Monoclinic CdZn4Se2Te3 from first principles

The starting structure is that of ZnTe (F-43m), with 2/5 of the Te replaced by Se and 1/5 of the Zn replaced by Cd in one ordered arrangement.

Our DFT code relaxed the cell in HSE06, with our DFT code's soft PAW datasets, plane waves to 420 eV, Gaussian smearing of 0.02 eV. That geometry also served for r2SCAN+D3(BJ)-ATM+SOC (our DFT code). A copy was also relaxed with r2SCAN (our DFT code).

Computing times, on virtual CPUs of a shared AMD EPYC server
Method | k-points | One run
HSE06 (our DFT code) | 6×5×6 | 1.8 min on 8 CPUs
HSE06 (VASP) | 4×3×4 | not given
r2SCAN (our DFT code) | 6×5×6 | 2.3 min on 2 CPUs
r2SCAN+D3(BJ)-ATM+SOC (our DFT code) | 6×5×6 | 2.9 min on 4 CPUs
HISS (our DFT code) | 3×3×3 | 71 s on 2 CPUs
One run is the wall time to compute the 10-atom cell from scratch, at fixed geometry with those k-points, plus any analysis of its bands, orbitals and charges, which differs between methods. Semilocal runs correct the energies, forces and stresses of HSE06 (VASP) for a coarse k-mesh, and a single run's time leaves them out.

Property | HSE06 | r2SCAN | r2SCAN+D3(BJ)-ATM+SOC
Band gap (eV) | 1.73 | 1.34 | 1.12
Formation energy (eV/atom) | −0.692 | −0.654 | n/a
Volume per atom (Å³) | 27.73 | 27.35 | n/a
Harmonic-mean electron mass (m_e) | n/a | 0.111 | n/a
Harmonic-mean hole mass (m_e) | n/a | 0.25 | n/a

In HSE06 the gap is direct; the valence edge is mainly Te p; the conduction edge is mainly Zn s and Te s. vdW-DF2 typically makes a semiconductor's gap 1.0 eV too narrow. VdW-DF2 in the program VASP disagrees on the band gap, giving 0.54 eV.

At 0 K, PBEsol in our DFT code finds no imaginary vibration at the zone centre.

The crystal is monoclinic (Cm). Its primitive cell in extended XYZ format, in Å:
10
Lattice="0 -4.2831 0 1.6591 0 -5.8292 9.4551 -2.1415 5.8052" pbc="T T T"
Zn 0.886 -4.283 -2.799
Zn 2.138 -2.142 0.48
Zn 6.085 -2.142 1.781
Zn 9.087 -4.283 -0.51
Se 2.406 -4.283 -0.841
Se 5.35 -2.142 -3.416
Cd 4.853 -4.283 -1.913
Te 1.344 -2.142 -4.297
Te 6.578 -4.283 0.318
Te 7.805 -2.142 3.814

Cd has 3 Se at 2.66 to 2.67 and 1 Te at 2.82 Å.